Relaxed structures: Mo2S2SeTe

The amount of P in Mo2S2SeTe was varied, by putting it in place of one S atom (site 2 of 2) in cells of 24 and 12 atoms. In each cell the atoms and the lattice relaxed.

Mo2S2SeTe (R3m), relaxed in r2SCAN+rVV10+SOC:
{"group": "R3m", "cell": {"a": 3.297, "c": 38.914}, "sites": [["Mo", "3a", 0, 0, 0.5058], ["Mo", "3a", 0, 0, 0.9992], ["S", "3a", 0, 0, 0.2106], ["S", "3a", 0, 0, 0.7045], ["Se", "3a", 0, 0, 0.6228], ["Te", "3a", 0, 0, 0.1232]]}

P substituting for S (site 2 of 2) in Mo2S2SeTe (R3m), 12.5% P, relaxed in r2SCAN+rVV10:
{"group": "R3m", "cell": {"a": 6.62, "c": 38.366}, "sites": [["Mo", "3a", 0, 0, 0.0021], ["Mo", "3a", 0, 0, 0.4926], ["Mo", "9b", 0.1667, 0.3334, 0.826], ["Mo", "9b", 0.1667, 0.3335, 0.3353], ["P", "3a", 0, 0, 0.7885], ["S", "3a", 0, 0, 0.2962], ["S", "9b", 0.0006, 0.5003, 0.7882], ["S", "9b", 0.1669, 0.3337, 0.6296], ["Se", "3a", 0, 0, 0.3786], ["Se", "9b", 0.0012, 0.5006, 0.3788], ["Te", "3a", 0, 0, 0.8758], ["Te", "9b", 0.1676, 0.3351, 0.2096]]}

P substituting for S (site 2 of 2) in Mo2S2SeTe (R3m), 12.5% P, relaxed in rVV10:
{"group": "R3m", "cell": {"a": 6.721, "c": 38.469}, "sites": [["Mo", "3a", 0, 0, 0.0016], ["Mo", "3a", 0, 0, 0.4928], ["Mo", "9b", 0.0001, 0.5001, 0.4928], ["Mo", "9b", 0.1667, 0.3335, 0.3348], ["P", "3a", 0, 0, 0.7884], ["S", "3a", 0, 0, 0.2954], ["S", "9b", 0.0006, 0.5003, 0.788], ["S", "9b", 0.1669, 0.3337, 0.6288], ["Se", "3a", 0, 0, 0.3789], ["Se", "9b", 0.0012, 0.5006, 0.379], ["Te", "3a", 0, 0, 0.8767], ["Te", "9b", 0.1675, 0.335, 0.2105]]}

P substituting for S (site 2 of 2) in Mo2S2SeTe (R3m), 12.5% P, relaxed in r2SCAN+rVV10+SOC:
{"group": "R3m", "cell": {"a": 6.621, "c": 38.369}, "sites": [["Mo", "3a", 0, 0, 0.0021], ["Mo", "3a", 0, 0, 0.4926], ["Mo", "9b", 0.1667, 0.3334, 0.826], ["Mo", "9b", 0.1667, 0.3335, 0.3353], ["P", "3a", 0, 0, 0.7885], ["S", "3a", 0, 0, 0.2962], ["S", "9b", 0.0005, 0.5003, 0.7881], ["S", "9b", 0.1669, 0.3337, 0.6296], ["Se", "3a", 0, 0, 0.3787], ["Se", "9b", 0.0012, 0.5006, 0.3788], ["Te", "3a", 0, 0, 0.8758], ["Te", "9b", 0.1675, 0.3351, 0.2096]]}

P substituting for S (site 2 of 2) in Mo2S2SeTe (R3m), 25% P, relaxed in r2SCAN+rVV10:
12
Lattice="-3.3046 0 0 1.6523 2.8619 0 0 -1.9079 -25.7922" pbc="T T T"
Mo -1.652 0.954 -25.756
Se 0 0 -24.086
S -1.652 -0.954 -21.026
Mo 0 0 -19.548
Te -1.652 -0.954 -17.634
S -1.652 0.954 -14.326
Mo 0 1.908 -12.827
Se -1.652 0.954 -11.155
P 0 0 -8.202
Mo -1.652 0.954 -6.773
Te 0 0 -4.801
S 0 1.908 -1.464

P substituting for S (site 2 of 2) in Mo2S2SeTe (R3m), 25% P, relaxed in rVV10:
12
Lattice="-3.3556 0 0 1.6778 2.9061 0 0 -1.9374 -25.8177" pbc="T T T"
Mo -1.678 0.969 -25.778
Se 0 0 -24.078
S -1.678 -0.969 -21.072
Mo 0 0 -19.578
Te -1.678 -0.969 -17.631
S -1.678 0.969 -14.383
Mo 0 1.937 -12.868
Se -1.678 0.969 -11.164
P 0 0 -8.208
Mo -1.678 0.969 -6.766
Te 0 0 -4.759
S 0 1.937 -1.477

P substituting for S (site 2 of 2) in Mo2S2SeTe (R3m), 25% P, relaxed in r2SCAN+rVV10+SOC:
12
Lattice="-3.3041 0 0 1.652 2.8614 0 0 -1.9076 -25.7936" pbc="T T T"
Mo -1.652 0.954 -25.757
Se 0 0 -24.087
S -1.652 -0.954 -21.027
Mo 0 0 -19.548
Te -1.652 -0.954 -17.633
S -1.652 0.954 -14.328
Mo 0 1.908 -12.828
Se -1.652 0.954 -11.156
P 0 0 -8.205
Mo -1.652 0.954 -6.774
Te 0 0 -4.799
S 0 1.908 -1.465
